Relaxed structures: InAlN2

Films of InAlN2 with (010) faces were cut to different thicknesses. Each has the bulk's composition, and bare surfaces. Indices refer to the conventional cell of the ordered crystal (Pmn21). The in-plane lattice was held at the bulk's, and all atoms relaxed.

The (010) surface of InAlN2 (Pmn21), 5.9 Å film, relaxed in PBE (Quantum ESPRESSO):
8
Lattice="5.3378 0 0 0 3.3217 0 0 0 17.7343" pbc="T T F"
N 3.181 0 6.522
In 5.257 0 6.546
Al 2.725 0 8.354
N 0.794 0 8.576
N 3.463 1.661 9.158
Al 0.056 1.661 9.38
N 0.512 1.661 11.213
In 2.588 1.661 11.189

The (010) surface of InAlN2 (Pmn21), 11.8 Å film, relaxed in PBE (Quantum ESPRESSO):
16
Lattice="5.3378 0 0 0 3.3217 0 0 0 23.6334" pbc="T T F"
N 3.149 0 6.501
In 5.231 0 6.531
Al 2.707 0 8.36
N 0.767 0 8.568
N 3.431 1.661 9.168
Al 0.029 1.661 9.346
N 0.549 1.661 11.149
In 2.712 1.661 11.231
In 0.044 0 12.403
N 3.218 0 12.484
Al 2.698 0 14.288
N 0.762 0 14.465
N 3.436 1.661 15.065
Al 0.039 1.661 15.273
N 0.48 1.661 17.132
In 2.562 1.661 17.102

The (010) surface of InAlN2 (Pmn21), 17.7 Å film, relaxed in PBE (Quantum ESPRESSO):
24
Lattice="5.3378 0 0 0 3.3217 0 0 0 29.5324" pbc="T T F"
N 3.139 0 6.502
In 5.22 0 6.534
Al 2.7 0 8.362
N 0.759 0 8.57
N 3.423 1.661 9.169
Al 0.021 1.661 9.347
N 0.541 1.661 11.151
In 2.705 1.661 11.233
In 0.03 0 12.398
N 3.206 0 12.483
Al 2.697 0 14.294
N 0.755 0 14.466
N 3.423 1.661 15.066
Al 0.028 1.661 15.238
N 0.537 1.661 17.05
In 2.699 1.661 17.134
In 0.036 0 18.3
N 3.209 0 18.381
Al 2.69 0 20.185
N 0.754 0 20.363
N 3.428 1.661 20.962
Al 0.031 1.661 21.17
N 0.47 1.661 23.03
In 2.551 1.661 22.999
